Computed properties of Rh2CoNiAl4 (P4/mmm)

The starting structure is that of NiAl (Pm-3m), with 1/2 of the Ni replaced by Rh and 1/4 of the Ni replaced by Co in one ordered arrangement.

We optimised the atoms and lattice with plane-wave PBEsol in VASP, keeping the symmetry. We then ran r2SCAN (VASP) on the result. For comparison we relaxed it with the machine-learned potential PET-OMat-S.

Computing times, on virtual CPUs of a shared server
Method | k-points | One run
PBEsol (VASP) | 6×6×12 | 2.3 min on 2 CPUs
r2SCAN (VASP) | 6×6×12 | 8 min on 4 CPUs
PET-OMat-S | n/a | under 1 s on 1 CPU
One run is the wall time to compute the 8-atom cell from scratch, at fixed geometry with those k-points, plus any analysis of its bands, orbitals and charges, which differs between methods.

The density of states is a broadened average over interpolated bands, and can be 20% or more from the value at the Fermi level itself. The spins were started parallel, and another order may lie lower.

data_Rh2CoNiAl4
_symmetry_space_group_name_H-M 'P4/mmm'
_symmetry_Int_Tables_number 123
_cell_length_a 5.827
_cell_length_b 5.827
_cell_length_c 2.928
_cell_angle_alpha 90
_cell_angle_beta 90
_cell_angle_gamma 90
loop_
_atom_site_label
_atom_site_fract_x
_atom_site_fract_y
_atom_site_fract_z
Al1 0.2479 0.2479 0.5
Co1 0 0 0
Ni1 0.5 0.5 0
Rh1 0 0.5 0

At 0 K, PET-OMat-S finds no imaginary vibration in a supercell of 16 atoms.

Property | Method and value
Formation energy (eV/atom) | PBEsol gives −0.834, PET-OMat-S gives −0.821
Spin moment per atom (μB) | PBEsol gives 0.02, r2SCAN gives 0.04
Volume per atom (Å³) | PBEsol gives 12.43, PET-OMat-S gives 12.78
Bulk modulus (GPa) | PET-OMat-S gives 175
Density of states at E_F (states/eV per atom) | PBEsol gives 0.51, r2SCAN gives 0.41

It has no band gap in PBEsol.